Computed properties of K2Zn2AsSb (P-6m2)

The starting structure is a calculated one from the Open Quantum Materials Database.

We optimised the atoms and lattice with plane-wave r2SCAN in VASP, keeping the symmetry. For comparison we relaxed it with the hybrid HSE06 (VASP), PBEsol (VASP) and the machine-learned potential PET-OMat-S.

Computing times, on virtual CPUs of a shared Intel Xeon server
Method | k-points | One run
r2SCAN (VASP) | 7×7×3 | not given
r2SCAN (GPAW) | 7×7×3 | 14 min on 2 CPUs
PBEsol (VASP) | 7×7×3 | not given
mBJ (VASP) | 7×7×3 | not given
PBE0 (VASP) | 4×4×2 | not given
HSE06 (VASP) | 4×4×2 | not given
PET-OMat-S | n/a | under 1 s on 1 CPU
One run is the wall time to compute the 6-atom cell from scratch, at fixed geometry with those k-points, plus any analysis of its bands, orbitals and charges, which differs between methods. Semilocal runs correct the energies, forces and stresses of PBE0 (VASP) and HSE06 (VASP) for a coarse k-mesh, and a single run's time leaves them out.

Spin-orbit coupling is left out of the properties listed below, though the crystal holds Sb. The HSE06 k-mesh is coarse, which can put its gap about 0.1 eV off.

Property | r2SCAN | HSE06 | PBEsol | PET-OMat-S
Band gap (eV) | 0.00 | 0.37 | 0.00 | n/a
Formation energy (eV/atom) | −0.533 | −0.493 | −0.376 | −0.409
Volume per atom (Å³) | 28.79 | 29.43 | 28.38 | 30.05
Bulk modulus (GPa) | n/a | n/a | 30 | 27
Shear modulus (GPa) | n/a | n/a | 20 | 19
Debye temperature from elasticity (K) | n/a | n/a | 242 | 241
Highest TO phonon at Γ (cm⁻¹) | n/a | n/a | 230 | 226

It has no band gap in r2SCAN. PBE0 typically makes a semiconductor's gap 0.5 eV too wide. The hybrid PBE0 in the program VASP disagrees on the band gap, giving 1.06 eV. mBJ in the program VASP disagrees on the band gap, giving 0.68 eV.

At 0 K, PBEsol finds no imaginary vibration at the zone centre.

The crystal is hexagonal (P-6m2). Its primitive cell in POSCAR format:
K2Zn2AsSb
1.0
4.3839 0 0
-2.192 3.7966 0
0 0 10.3784
K Zn As Sb
2 2 1 1
Direct
0 0 0.2417
0 0 0.7583
0.3333 0.6667 0
0.6667 0.3333 0.5
0.6667 0.3333 0
0.3333 0.6667 0.5